Tetragonal CaSc2ZrO6 from first principles

This crystal was modelled from BaSc2ZrO6 (P4/mmm; itself made from LaAlO3 by substitution) by replacing Ba by Ca.

Method
We optimised the atoms and lattice with plane-wave PBEsol in our DFT code, keeping the symmetry. We then ran the hybrid PBE0 (our DFT code) and r2SCAN+rVV10 (VASP) on the result. For comparison we relaxed it with the machine-learned potential SevenNet-0+D3(BJ).

Computing times, on virtual CPUs of a shared Intel Xeon (Granite Rapids) server
Method | k-points | One run
PBEsol (our DFT code) | 7×7×3 | 8.4 s on 1 CPU
r2SCAN+rVV10 (VASP) | 7×7×3 | not given
PBE0 (our DFT code) | 4×4×2 | 2.3 min on 1 CPU
SevenNet-0+D3(BJ) | n/a | under 1 s on 1 CPU
One run is the wall time to compute the 10-atom cell from scratch, at fixed geometry with those k-points, plus any analysis of its bands, orbitals and charges, which differs between methods.

A machine-learned potential finds that this structure, once disturbed, distorts and gains at least 547 meV per atom.

Structure
The crystal is tetragonal (P4/mmm). Its primitive cell in POSCAR format:
CaSc2ZrO6
1.0
3.8839 0 0
0 3.8839 0
0 0 8.1037
O Sc Zr Ca
6 2 1 1
Direct
0.5 0 0.8034
0 0.5 0.8034
0 0 0
0.5 0 0.1966
0 0.5 0.1966
0 0 0.5
0 0 0.7566
0 0 0.2434
0.5 0.5 0
0.5 0.5 0.5

Ca has 4 O at 2.75 Å; Sc has 6 O at 1.97 to 2.08 Å.

Properties
Property | Method and value
Band gap (eV) | PBEsol gives 1.43, PBE0 gives 3.33, r2SCAN+rVV10 gives 1.75
Formation energy (eV/atom) | PBEsol gives −2.899, SevenNet-0+D3(BJ) gives −2.925
Volume per atom (Å³) | PBEsol gives 12.22, SevenNet-0+D3(BJ) gives 12.50
Harmonic-mean electron mass (m_e) | PBEsol gives 0.741
Highest TO phonon at Γ (cm⁻¹) | PBEsol gives 802, SevenNet-0+D3(BJ) gives 810

In PBEsol the gap is direct; the valence edge is mainly O p; the conduction edge is mainly Zr d.

Stability
At 0 K, PBEsol finds it unstable, with imaginary vibration at the zone centre (down to 294i cm⁻¹).